Relaxed structures: Cu2HgI4

A uniaxial stress strained Cu2HgI4 along [001]. Positive strain is tensile. Indices refer to the conventional cell of the ordered crystal (I-42m). The atoms and the rest of the lattice relaxed, so that the only stress is the imposed one.

Cu2HgI4 (I-42m), relaxed in TM (VASP):
{"group": "I-42m", "cell": {"a": 6.016, "c": 12.252}, "sites": [["Cu", "4d", 0, 0.5, 0.25], ["Hg", "2a", 0, 0, 0], ["I", "8i", 0.2258, 0.2258, 0.6309]]}

Cu2HgI4 (I-42m), relaxed in LDA (CP2K):
{"group": "I-42m", "cell": {"a": 5.97, "c": 12.226}, "sites": [["Cu", "4d", 0, 0.5, 0.25], ["Hg", "2a", 0, 0, 0], ["I", "8i", 0.2249, 0.2249, 0.6304]]}

Cu2HgI4 (I-42m), -3% uniaxial strain along [001], relaxed in HSE06 (our DFT code):
{"group": "I-42m", "cell": {"a": 6.24, "c": 12.238}, "sites": [["Cu", "4d", 0, 0.5, 0.25], ["Hg", "2a", 0, 0, 0], ["I", "8i", 0.2364, 0.2364, 0.6311]]}

Cu2HgI4 (I-42m), -3% uniaxial strain along [001], relaxed in PBEsol (our DFT code):
{"group": "I-42m", "cell": {"a": 6.035, "c": 12.038}, "sites": [["Cu", "4d", 0, 0.5, 0.25], ["Hg", "2a", 0, 0, 0], ["I", "8i", 0.2265, 0.2265, 0.6311]]}

Cu2HgI4 (I-42m), -3% uniaxial strain along [001], relaxed in r2SCAN (our DFT code):
{"group": "I-42m", "cell": {"a": 6.149, "c": 12.239}, "sites": [["Cu", "4d", 0, 0.5, 0.25], ["Hg", "2a", 0, 0, 0], ["I", "8i", 0.2311, 0.2311, 0.6321]]}

Cu2HgI4 (I-42m), -3% uniaxial strain along [001], relaxed in TM (VASP):
{"group": "I-42m", "cell": {"a": 6.081, "c": 11.862}, "sites": [["Cu", "4d", 0, 0.5, 0.25], ["Hg", "2a", 0, 0, 0], ["I", "8i", 0.2246, 0.2246, 0.6299]]}

Cu2HgI4 (I-42m), -3% uniaxial strain along [001], relaxed in LDA (CP2K):
{"group": "I-42m", "cell": {"a": 6.028, "c": 11.858}, "sites": [["Cu", "4d", 0, 0.5, 0.25], ["Hg", "2a", 0, 0, 0], ["I", "8i", 0.2236, 0.2236, 0.6293]]}

Cu2HgI4 (I-42m), -1.5% uniaxial strain along [001], relaxed in HSE06 (our DFT code):
{"group": "I-42m", "cell": {"a": 6.206, "c": 12.427}, "sites": [["Cu", "4d", 0, 0.5, 0.25], ["Hg", "2a", 0, 0, 0], ["I", "8i", 0.237, 0.237, 0.6316]]}

Cu2HgI4 (I-42m), -1.5% uniaxial strain along [001], relaxed in PBEsol (our DFT code):
{"group": "I-42m", "cell": {"a": 6.007, "c": 12.224}, "sites": [["Cu", "4d", 0, 0.5, 0.25], ["Hg", "2a", 0, 0, 0], ["I", "8i", 0.2273, 0.2273, 0.6317]]}

Cu2HgI4 (I-42m), -1.5% uniaxial strain along [001], relaxed in r2SCAN (our DFT code):
{"group": "I-42m", "cell": {"a": 6.118, "c": 12.428}, "sites": [["Cu", "4d", 0, 0.5, 0.25], ["Hg", "2a", 0, 0, 0], ["I", "8i", 0.2318, 0.2318, 0.6326]]}

Cu2HgI4 (I-42m), -1.5% uniaxial strain along [001], relaxed in TM (VASP):
{"group": "I-42m", "cell": {"a": 6.049, "c": 12.045}, "sites": [["Cu", "4d", 0, 0.5, 0.25], ["Hg", "2a", 0, 0, 0], ["I", "8i", 0.225, 0.225, 0.6303]]}

Cu2HgI4 (I-42m), -1.5% uniaxial strain along [001], relaxed in LDA (CP2K):
{"group": "I-42m", "cell": {"a": 5.998, "c": 12.042}, "sites": [["Cu", "4d", 0, 0.5, 0.25], ["Hg", "2a", 0, 0, 0], ["I", "8i", 0.2242, 0.2242, 0.6298]]}

Cu2HgI4 (I-42m), +1.5% uniaxial strain along [001], relaxed in HSE06 (our DFT code):
{"group": "I-42m", "cell": {"a": 6.146, "c": 12.806}, "sites": [["Cu", "4d", 0, 0.5, 0.25], ["Hg", "2a", 0, 0, 0], ["I", "8i", 0.2384, 0.2384, 0.6324]]}

Cu2HgI4 (I-42m), +1.5% uniaxial strain along [001], relaxed in PBEsol (our DFT code):
{"group": "I-42m", "cell": {"a": 5.956, "c": 12.596}, "sites": [["Cu", "4d", 0, 0.5, 0.25], ["Hg", "2a", 0, 0, 0], ["I", "8i", 0.2292, 0.2292, 0.633]]}

Cu2HgI4 (I-42m), +1.5% uniaxial strain along [001], relaxed in r2SCAN (our DFT code):
{"group": "I-42m", "cell": {"a": 6.062, "c": 12.806}, "sites": [["Cu", "4d", 0, 0.5, 0.25], ["Hg", "2a", 0, 0, 0], ["I", "8i", 0.2334, 0.2334, 0.6337]]}

Cu2HgI4 (I-42m), +1.5% uniaxial strain along [001], relaxed in TM (VASP):
{"group": "I-42m", "cell": {"a": 5.983, "c": 12.412}, "sites": [["Cu", "4d", 0, 0.5, 0.25], ["Hg", "2a", 0, 0, 0], ["I", "8i", 0.2262, 0.2262, 0.6312]]}

Cu2HgI4 (I-42m), +1.5% uniaxial strain along [001], relaxed in LDA (CP2K):
{"group": "I-42m", "cell": {"a": 5.943, "c": 12.409}, "sites": [["Cu", "4d", 0, 0.5, 0.25], ["Hg", "2a", 0, 0, 0], ["I", "8i", 0.2257, 0.2257, 0.6309]]}

Cu2HgI4 (I-42m), +3% uniaxial strain along [001], relaxed in HSE06 (our DFT code):
{"group": "I-42m", "cell": {"a": 6.117, "c": 12.995}, "sites": [["Cu", "4d", 0, 0.5, 0.25], ["Hg", "2a", 0, 0, 0], ["I", "8i", 0.2392, 0.2392, 0.6329]]}

Cu2HgI4 (I-42m), +3% uniaxial strain along [001], relaxed in PBEsol (our DFT code):
{"group": "I-42m", "cell": {"a": 5.932, "c": 12.783}, "sites": [["Cu", "4d", 0, 0.5, 0.25], ["Hg", "2a", 0, 0, 0], ["I", "8i", 0.2303, 0.2303, 0.6337]]}

Cu2HgI4 (I-42m), +3% uniaxial strain along [001], relaxed in r2SCAN (our DFT code):
{"group": "I-42m", "cell": {"a": 6.035, "c": 12.996}, "sites": [["Cu", "4d", 0, 0.5, 0.25], ["Hg", "2a", 0, 0, 0], ["I", "8i", 0.2344, 0.2344, 0.6342]]}

Cu2HgI4 (I-42m), +3% uniaxial strain along [001], relaxed in TM (VASP):
{"group": "I-42m", "cell": {"a": 5.958, "c": 12.595}, "sites": [["Cu", "4d", 0, 0.5, 0.25], ["Hg", "2a", 0, 0, 0], ["I", "8i", 0.2271, 0.2271, 0.6317]]}

Cu2HgI4 (I-42m), +3% uniaxial strain along [001], relaxed in LDA (CP2K):
{"group": "I-42m", "cell": {"a": 5.917, "c": 12.592}, "sites": [["Cu", "4d", 0, 0.5, 0.25], ["Hg", "2a", 0, 0, 0], ["I", "8i", 0.2267, 0.2267, 0.6316]]}

Cu2HgI4 (I-42m), +3% uniaxial strain along [001], other dimensions held, relaxed in HSE06 (our DFT code):
{"group": "I-42m", "cell": {"a": 6.178, "c": 12.995}, "sites": [["Cu", "4d", 0, 0.5, 0.25], ["Hg", "2a", 0, 0, 0], ["I", "8i", 0.2421, 0.2421, 0.6339]]}

Cu2HgI4 (I-42m), +3% uniaxial strain along [001], other dimensions held, relaxed in PBEsol (our DFT code):
{"group": "I-42m", "cell": {"a": 5.981, "c": 12.783}, "sites": [["Cu", "4d", 0, 0.5, 0.25], ["Hg", "2a", 0, 0, 0], ["I", "8i", 0.2325, 0.2325, 0.6345]]}

Cu2HgI4 (I-42m), +3% uniaxial strain along [001], other dimensions held, relaxed in r2SCAN (our DFT code):
{"group": "I-42m", "cell": {"a": 6.089, "c": 12.996}, "sites": [["Cu", "4d", 0, 0.5, 0.25], ["Hg", "2a", 0, 0, 0], ["I", "8i", 0.2366, 0.2366, 0.6351]]}

Cu2HgI4 (I-42m), +3% uniaxial strain along [001], other dimensions held, relaxed in TM (VASP):
{"group": "I-42m", "cell": {"a": 6.019, "c": 12.595}, "sites": [["Cu", "4d", 0, 0.5, 0.25], ["Hg", "2a", 0, 0, 0], ["I", "8i", 0.2294, 0.2294, 0.6327]]}

Cu2HgI4 (I-42m), +3% uniaxial strain along [001], other dimensions held, relaxed in LDA (CP2K):
{"group": "I-42m", "cell": {"a": 5.97, "c": 12.592}, "sites": [["Cu", "4d", 0, 0.5, 0.25], ["Hg", "2a", 0, 0, 0], ["I", "8i", 0.2289, 0.2289, 0.6324]]}
